Relaxed structures: CdSe

Hydrostatic pressure was applied to CdSe. The atoms and the lattice relaxed at each pressure.

CdSe (F-43m), at 1.5 GPa, relaxed in PBEsol (VASP):
{"group": "F-43m", "cell": {"a": 6.036}, "sites": [["Cd", "4a", 0, 0, 0], ["Se", "4d", 0.25, 0.25, 0.75]]}

CdSe (F-43m), at 1.5 GPa, relaxed in PBE (ABINIT):
{"group": "F-43m", "cell": {"a": 6.133}, "sites": [["Cd", "4a", 0, 0, 0], ["Se", "4d", 0.25, 0.25, 0.75]]}

CdSe (F-43m), at 1.5 GPa, relaxed in r2SCAN (GPAW):
{"group": "F-43m", "cell": {"a": 6.071}, "sites": [["Cd", "4a", 0, 0, 0], ["Se", "4d", 0.25, 0.25, 0.75]]}

CdSe (F-43m), at 1.5 GPa, relaxed in PBE+D3 (CP2K):
{"group": "F-43m", "cell": {"a": 6.077}, "sites": [["Cd", "4a", 0, 0, 0], ["Se", "4d", 0.25, 0.25, 0.75]]}

CdSe (F-43m), at 3 GPa, relaxed in PBEsol (VASP):
{"group": "F-43m", "cell": {"a": 5.988}, "sites": [["Cd", "4a", 0, 0, 0], ["Se", "4d", 0.25, 0.25, 0.75]]}

CdSe (F-43m), at 3 GPa, relaxed in PBE (ABINIT):
{"group": "F-43m", "cell": {"a": 6.078}, "sites": [["Cd", "4a", 0, 0, 0], ["Se", "4d", 0.25, 0.25, 0.75]]}

CdSe (F-43m), at 3 GPa, relaxed in r2SCAN (GPAW):
{"group": "F-43m", "cell": {"a": 6.023}, "sites": [["Cd", "4a", 0, 0, 0], ["Se", "4d", 0.25, 0.25, 0.75]]}

CdSe (F-43m), at 3 GPa, relaxed in PBE+D3 (CP2K):
{"group": "F-43m", "cell": {"a": 6.027}, "sites": [["Cd", "4a", 0, 0, 0], ["Se", "4d", 0.25, 0.25, 0.75]]}

CdSe (F-43m), at 4.5 GPa, relaxed in PBEsol (VASP):
{"group": "F-43m", "cell": {"a": 5.945}, "sites": [["Cd", "4a", 0, 0, 0], ["Se", "4d", 0.25, 0.25, 0.75]]}

CdSe (F-43m), at 4.5 GPa, relaxed in PBE (ABINIT):
{"group": "F-43m", "cell": {"a": 6.029}, "sites": [["Cd", "4a", 0, 0, 0], ["Se", "4d", 0.25, 0.25, 0.75]]}

CdSe (F-43m), at 4.5 GPa, relaxed in r2SCAN (GPAW):
{"group": "F-43m", "cell": {"a": 5.979}, "sites": [["Cd", "4a", 0, 0, 0], ["Se", "4d", 0.25, 0.25, 0.75]]}

CdSe (F-43m), at 4.5 GPa, relaxed in PBE+D3 (CP2K):
{"group": "F-43m", "cell": {"a": 5.983}, "sites": [["Cd", "4a", 0, 0, 0], ["Se", "4d", 0.25, 0.25, 0.75]]}
